Relaxed structures: Sr2TiO4

In Sr2TiO4, one Sr atom in 10 was replaced by Na, Sc or Lu. All runs used one cell of 35 atoms, in which the atoms and the lattice relaxed.

Na substituting for Sr in Sr2TiO4 (I4/mmm), 1 in 10, spin-polarized, relaxed in r2SCAN:
{"group": "I4", "cell": {"a": 8.704, "c": 12.518}, "sites": [["Na", "2a", 0, 0, 0.245], ["O", "2a", 0, 0, 0.4412], ["O", "2a", 0, 0, 0.759], ["O", "4b", 0, 0.5, 0.0961], ["O", "8c", 0.1, 0.7009, 0.942], ["O", "8c", 0.1002, 0.1996, 0.5988], ["O", "8c", 0.101, 0.2011, 0.1019], ["O", "8c", 0.1016, 0.6852, 0.2571], ["Sr", "2a", 0, 0, 0.9579], ["Sr", "8c", 0.0988, 0.7005, 0.4538], ["Sr", "8c", 0.0995, 0.7019, 0.7451], ["Ti", "2a", 0, 0, 0.5953], ["Ti", "8c", 0.0996, 0.703, 0.1036]]}

Na substituting for Sr in Sr2TiO4 (I4/mmm), 1 in 10, spin-polarized, relaxed in PBEsol:
{"group": "I4", "cell": {"a": 8.667, "c": 12.422}, "sites": [["Na", "2a", 0, 0, 0.246], ["O", "2a", 0, 0, 0.4404], ["O", "2a", 0, 0, 0.7591], ["O", "4b", 0, 0.5, 0.0955], ["O", "8c", 0.1, 0.1996, 0.5985], ["O", "8c", 0.1009, 0.2016, 0.1021], ["O", "8c", 0.1012, 0.7024, 0.9413], ["O", "8c", 0.1029, 0.6844, 0.258], ["Sr", "2a", 0, 0, 0.9582], ["Sr", "8c", 0.0995, 0.7019, 0.745], ["Sr", "8c", 0.0995, 0.7, 0.4541], ["Ti", "2a", 0, 0, 0.5953], ["Ti", "8c", 0.0989, 0.7022, 0.1035]]}

Na substituting for Sr in Sr2TiO4 (I4/mmm), 1 in 10, spin-polarized, relaxed in r2SCAN+D3(BJ):
{"group": "I4", "cell": {"a": 8.672, "c": 12.467}, "sites": [["Na", "2a", 0, 0, 0.2454], ["O", "2a", 0, 0, 0.4404], ["O", "2a", 0, 0, 0.7591], ["O", "4b", 0, 0.5, 0.0963], ["O", "8c", 0.0998, 0.7008, 0.9417], ["O", "8c", 0.1002, 0.1996, 0.5986], ["O", "8c", 0.1009, 0.201, 0.102], ["O", "8c", 0.1016, 0.6851, 0.2575], ["Sr", "2a", 0, 0, 0.9576], ["Sr", "8c", 0.0986, 0.7006, 0.4536], ["Sr", "8c", 0.0996, 0.702, 0.7453], ["Ti", "2a", 0, 0, 0.5953], ["Ti", "8c", 0.0997, 0.7031, 0.1036]]}

Sc substituting for Sr in Sr2TiO4 (I4/mmm), 1 in 10, spin-polarized, relaxed in r2SCAN:
{"group": "I4", "cell": {"a": 8.685, "c": 12.532}, "sites": [["O", "2a", 0, 0, 0.4244], ["O", "2a", 0, 0, 0.766], ["O", "4b", 0, 0.5, 0.1184], ["O", "8c", 0.0835, 0.7545, 0.2574], ["O", "8c", 0.0978, 0.2012, 0.6065], ["O", "8c", 0.0987, 0.6814, 0.9397], ["O", "8c", 0.1031, 0.2025, 0.0836], ["Sc", "2a", 0, 0, 0.2671], ["Sr", "2a", 0, 0, 0.958], ["Sr", "8c", 0.0946, 0.7084, 0.4557], ["Sr", "8c", 0.1217, 0.6926, 0.7439], ["Ti", "2a", 0, 0, 0.6202], ["Ti", "8c", 0.096, 0.7027, 0.0951]]}

Sc substituting for Sr in Sr2TiO4 (I4/mmm), 1 in 10, spin-polarized, relaxed in PBEsol:
{"group": "I4", "cell": {"a": 8.652, "c": 12.424}, "sites": [["O", "2a", 0, 0, 0.4264], ["O", "2a", 0, 0, 0.7668], ["O", "4b", 0, 0.5, 0.1197], ["O", "8c", 0.0831, 0.7563, 0.2579], ["O", "8c", 0.0976, 0.2017, 0.6068], ["O", "8c", 0.0985, 0.6795, 0.9389], ["O", "8c", 0.1035, 0.2029, 0.0826], ["Sc", "2a", 0, 0, 0.2679], ["Sr", "2a", 0, 0, 0.9587], ["Sr", "8c", 0.094, 0.7085, 0.4557], ["Sr", "8c", 0.1232, 0.6925, 0.7435], ["Ti", "2a", 0, 0, 0.62], ["Ti", "8c", 0.0961, 0.7022, 0.0948]]}

Sc substituting for Sr in Sr2TiO4 (I4/mmm), 1 in 10, spin-polarized, relaxed in r2SCAN+D3(BJ):
{"group": "I4", "cell": {"a": 8.652, "c": 12.475}, "sites": [["O", "2a", 0, 0, 0.4249], ["O", "2a", 0, 0, 0.7655], ["O", "4b", 0, 0.5, 0.1185], ["O", "8c", 0.0838, 0.754, 0.258], ["O", "8c", 0.0978, 0.2014, 0.6061], ["O", "8c", 0.0979, 0.6818, 0.9393], ["O", "8c", 0.103, 0.2022, 0.0841], ["Sc", "2a", 0, 0, 0.2668], ["Sr", "2a", 0, 0, 0.9575], ["Sr", "8c", 0.0949, 0.7077, 0.4554], ["Sr", "8c", 0.1206, 0.6932, 0.744], ["Ti", "2a", 0, 0, 0.6188], ["Ti", "8c", 0.0961, 0.7027, 0.0954]]}

Sc substituting for Sr in Sr2TiO4 (I4/mmm), 1 in 10, spin-polarized, relaxed in HSE06:
{"group": "I4", "cell": {"a": 8.667, "c": 12.506}, "sites": [["O", "2a", 0, 0, 0.4243], ["O", "2a", 0, 0, 0.7661], ["O", "4b", 0, 0.5, 0.1186], ["O", "8c", 0.0832, 0.7553, 0.2569], ["O", "8c", 0.098, 0.2008, 0.6072], ["O", "8c", 0.0995, 0.6806, 0.9403], ["O", "8c", 0.103, 0.2025, 0.083], ["Sc", "2a", 0, 0, 0.267], ["Sr", "2a", 0, 0, 0.958], ["Sr", "8c", 0.0942, 0.7091, 0.4557], ["Sr", "8c", 0.1231, 0.6916, 0.7439], ["Ti", "2a", 0, 0, 0.6215], ["Ti", "8c", 0.0959, 0.7027, 0.0945]]}

Lu substituting for Sr in Sr2TiO4 (I4/mmm), 1 in 10, spin-polarized, relaxed in r2SCAN:
{"group": "I4", "cell": {"a": 8.691, "c": 12.501}, "sites": [["Lu", "2a", 0, 0, 0.2513], ["O", "2a", 0, 0, 0.425], ["O", "2a", 0, 0, 0.7625], ["O", "4b", 0, 0.5, 0.1137], ["O", "8c", 0.0888, 0.7398, 0.2591], ["O", "8c", 0.0979, 0.6883, 0.9403], ["O", "8c", 0.0993, 0.2005, 0.6041], ["O", "8c", 0.1003, 0.1985, 0.0913], ["Sr", "2a", 0, 0, 0.9565], ["Sr", "8c", 0.0958, 0.7074, 0.4556], ["Sr", "8c", 0.1146, 0.6948, 0.7441], ["Ti", "2a", 0, 0, 0.6141], ["Ti", "8c", 0.0974, 0.7014, 0.0963]]}

Lu substituting for Sr in Sr2TiO4 (I4/mmm), 1 in 10, spin-polarized, relaxed in PBEsol:
{"group": "I4", "cell": {"a": 8.659, "c": 12.395}, "sites": [["Lu", "2a", 0, 0, 0.2525], ["O", "2a", 0, 0, 0.427], ["O", "2a", 0, 0, 0.7634], ["O", "4b", 0, 0.5, 0.1151], ["O", "8c", 0.0884, 0.742, 0.2596], ["O", "8c", 0.0978, 0.6862, 0.9395], ["O", "8c", 0.099, 0.201, 0.6045], ["O", "8c", 0.1008, 0.199, 0.0899], ["Sr", "2a", 0, 0, 0.9571], ["Sr", "8c", 0.0953, 0.7074, 0.4557], ["Sr", "8c", 0.1161, 0.695, 0.7436], ["Ti", "2a", 0, 0, 0.6138], ["Ti", "8c", 0.0973, 0.7012, 0.0961]]}

Lu substituting for Sr in Sr2TiO4 (I4/mmm), 1 in 10, spin-polarized, relaxed in r2SCAN+D3(BJ):
{"group": "I4", "cell": {"a": 8.659, "c": 12.448}, "sites": [["Lu", "2a", 0, 0, 0.0507], ["O", "2a", 0, 0, 0.2257], ["O", "2a", 0, 0, 0.562], ["O", "4b", 0, 0.5, 0.4135], ["O", "8c", 0.0891, 0.7389, 0.0597], ["O", "8c", 0.0971, 0.689, 0.74], ["O", "8c", 0.0994, 0.2007, 0.4036], ["O", "8c", 0.1002, 0.1981, 0.892], ["Sr", "2a", 0, 0, 0.756], ["Sr", "8c", 0.0962, 0.7066, 0.2554], ["Sr", "8c", 0.1135, 0.6955, 0.5442], ["Ti", "2a", 0, 0, 0.4123], ["Ti", "8c", 0.0975, 0.7014, 0.8966]]}

Lu substituting for Sr in Sr2TiO4 (I4/mmm), 1 in 10, spin-polarized, relaxed in HSE06:
{"group": "I4", "cell": {"a": 8.675, "c": 12.471}, "sites": [["Lu", "2a", 0, 0, 0.0508], ["O", "2a", 0, 0, 0.2256], ["O", "2a", 0, 0, 0.5622], ["O", "4b", 0, 0.5, 0.4135], ["O", "8c", 0.089, 0.7392, 0.0587], ["O", "8c", 0.0985, 0.6882, 0.7409], ["O", "8c", 0.0993, 0.2002, 0.4044], ["O", "8c", 0.1003, 0.1984, 0.8912], ["Sr", "2a", 0, 0, 0.7564], ["Sr", "8c", 0.0955, 0.7078, 0.2555], ["Sr", "8c", 0.1151, 0.6944, 0.5441], ["Ti", "2a", 0, 0, 0.4147], ["Ti", "8c", 0.0974, 0.7015, 0.896]]}
